Monoclinic Al2PAs from first principles

This crystal was derived from Ga2PAs (Cm; itself made from GaP by substitution) by replacing Ga by Al.

Method
The geometry is from PBEsol (VASP, 450 eV cutoff) under symmetry constraints. Single-point runs followed with the hybrid HSE06@PBE (GPAW) and r2SCAN (VASP). Values from the machine-learned potential PET-MAD-S 1.6 follow a separate relaxation.

Computing times, on virtual CPUs of a shared server
Method | k-points | One run
PBEsol (VASP) | 6×6×4 | not given
r2SCAN (VASP) | 6×6×4 | not given
HSE06@PBE (GPAW) | 4×4×2 | 1.7 min on 2 CPUs
PET-MAD-S 1.6 | n/a | under 1 s on 1 CPU
One run is the wall time to compute the 8-atom cell from scratch, at fixed geometry with those k-points, plus any analysis of its bands, orbitals and charges, which differs between methods.

The formation energy's elemental references include orthorhombic P.

Structure
{"space_group": "Cm (No. 8)", "abc_angstrom": [13.068, 3.944, 6.825], "angles": [90, 100.06, 90], "sites": [["P", "2a", 0.4369, 0, 0.81], ["P", "2a", 0.6887, 0, 0.5663], ["Al", "2a", 0.996, 0, 0.9917], ["Al", "2a", 0.7475, 0, 0.2568], ["Al", "2a", 0.5039, 0, 0.5081], ["Al", "2a", 0.2524, 0, 0.7433], ["As", "2a", 0.1864, 0, 0.059], ["As", "2a", 0.9381, 0, 0.3148]]}

Properties
Band gap (eV): PBEsol gives 1.32, HSE06@PBE gives 2.12, r2SCAN gives 1.78
Formation energy (eV/atom): PBEsol gives −0.500, PET-MAD-S 1.6 gives −0.671
Volume per atom (Å³): PBEsol gives 21.65, PET-MAD-S 1.6 gives 21.69
Bulk modulus (GPa): PET-MAD-S 1.6 gives 73
Harmonic-mean hole mass (m_e): PBEsol gives 0.29, r2SCAN gives 0.32

In PBEsol the gap is indirect; the valence edge is mainly As p and P p.

Stability
At 0 K, PET-MAD-S 1.6 finds no imaginary vibration in a supercell of 64 atoms.